Relaxed structures: Sc4STe5

In Sc4STe5, every Sc atom was replaced by Ga, Y or In. Each began in the structure of Sc4STe5, and the atoms and the lattice relaxed within its symmetry.

Sc4STe5 (C2/m), relaxed in HSE06:
{"group": "C2/m", "cell": {"a": 17.572, "b": 4.005, "c": 8.181, "beta": 102.58}, "sites": [["S", "2c", 0, 0, 0.5], ["Sc", "4i", 0.0012, 0.5, 0.7433], ["Sc", "4i", 0.1615, 0, 0.5824], ["Te", "2a", 0, 0, 0], ["Te", "4i", 0.1633, 0.5, 0.8293], ["Te", "4i", 0.1658, 0.5, 0.328]]}

Ga4STe5 (C2/m), unstable to distortion according to a learned potential, relaxed in r2SCAN (doubtful: this method may have relaxed the cell to another structure than the given one):
{"group": "C2/m", "cell": {"a": 17.026, "b": 3.975, "c": 8.048, "beta": 101.6}, "sites": [["Ga", "4i", 0.0039, 0.5, 0.7436], ["Ga", "4i", 0.1495, 0, 0.5582], ["S", "2c", 0, 0, 0.5], ["Te", "2a", 0, 0, 0], ["Te", "4i", 0.158, 0.5, 0.3186], ["Te", "4i", 0.1629, 0.5, 0.8019]]}

Ga4STe5 (C2/m), unstable to distortion according to a learned potential, relaxed in HSE06 (doubtful: this method may have relaxed the cell to another structure than the given one):
{"group": "C2/m", "cell": {"a": 17.0, "b": 3.971, "c": 8.054, "beta": 99.54}, "sites": [["Ga", "4i", 0.0006, 0.5, 0.7444], ["Ga", "4i", 0.1473, 0, 0.5532], ["S", "2c", 0, 0, 0.5], ["Te", "2a", 0, 0, 0], ["Te", "4i", 0.1581, 0.5, 0.7936], ["Te", "4i", 0.1594, 0.5, 0.3159]]}

Y4STe5 (C2/m), relaxed in r2SCAN:
{"group": "C2/m", "cell": {"a": 18.683, "b": 4.267, "c": 8.577, "beta": 103.71}, "sites": [["S", "2c", 0, 0, 0.5], ["Te", "2a", 0, 0, 0], ["Te", "4i", 0.1639, 0.5, 0.836], ["Te", "4i", 0.1643, 0.5, 0.333], ["Y", "4i", 0.0019, 0.5, 0.7456], ["Y", "4i", 0.1666, 0, 0.5932]]}

Y4STe5 (C2/m), relaxed in HSE06:
{"group": "C2/m", "cell": {"a": 18.633, "b": 4.254, "c": 8.569, "beta": 103.55}, "sites": [["S", "2c", 0, 0, 0.5], ["Te", "2a", 0, 0, 0], ["Te", "4i", 0.1635, 0.5, 0.8349], ["Te", "4i", 0.1643, 0.5, 0.3324], ["Y", "4i", 0.0018, 0.5, 0.7456], ["Y", "4i", 0.1663, 0, 0.5923]]}

In4STe5 (C2/m), unstable to distortion according to a learned potential, relaxed in r2SCAN (doubtful: this method may have relaxed the cell to another structure than the given one):
{"group": "C2/m", "cell": {"a": 18.19, "b": 4.192, "c": 8.476, "beta": 103.59}, "sites": [["In", "4i", 0.0041, 0.5, 0.75], ["In", "4i", 0.1543, 0, 0.5776], ["S", "2c", 0, 0, 0.5], ["Te", "2a", 0, 0, 0], ["Te", "4i", 0.1585, 0.5, 0.3363], ["Te", "4i", 0.1636, 0.5, 0.8213]]}

In4STe5 (C2/m), unstable to distortion according to a learned potential, relaxed in HSE06 (doubtful: this method may have relaxed the cell to another structure than the given one):
{"group": "C2/m", "cell": {"a": 18.338, "b": 4.197, "c": 8.574, "beta": 106.9}, "sites": [["In", "4i", 0.0029, 0.5, 0.7556], ["In", "4i", 0.1522, 0, 0.6003], ["S", "2c", 0, 0, 0.5], ["Te", "2a", 0, 0, 0], ["Te", "4i", 0.1583, 0.5, 0.366], ["Te", "4i", 0.1627, 0.5, 0.8406]]}

Y4STe5 (C2/m), held on the lattice of Sc4STe5, relaxed in PBEsol:
{"group": "C2/m", "cell": {"a": 17.272, "b": 3.899, "c": 7.993, "beta": 102.4}, "sites": [["S", "2c", 0, 0, 0.5], ["Te", "2a", 0, 0, 0], ["Te", "4i", 0.1656, 0.5, 0.2977], ["Te", "4i", 0.1759, 0.5, 0.857], ["Y", "4i", 0.0053, 0.5, 0.7393], ["Y", "4i", 0.1631, 0, 0.5769]]}

Y4STe5 (C2/m), held on the lattice of Sc4STe5, relaxed in r2SCAN:
{"group": "C2/m", "cell": {"a": 17.619, "b": 4.008, "c": 8.19, "beta": 102.69}, "sites": [["S", "2c", 0, 0, 0.5], ["Te", "2a", 0, 0, 0], ["Te", "4i", 0.1646, 0.5, 0.3114], ["Te", "4i", 0.1731, 0.5, 0.8511], ["Y", "4i", 0.005, 0.5, 0.7438], ["Y", "4i", 0.1649, 0, 0.5846]]}

Y4STe5 (C2/m), held on the lattice of Sc4STe5, relaxed in HSE06:
{"group": "C2/m", "cell": {"a": 17.575, "b": 4.003, "c": 8.177, "beta": 102.58}, "sites": [["S", "2c", 0, 0, 0.5], ["Te", "2a", 0, 0, 0], ["Te", "4i", 0.1642, 0.5, 0.3101], ["Te", "4i", 0.1732, 0.5, 0.8504], ["Y", "4i", 0.0054, 0.5, 0.7442], ["Y", "4i", 0.1652, 0, 0.5839]]}
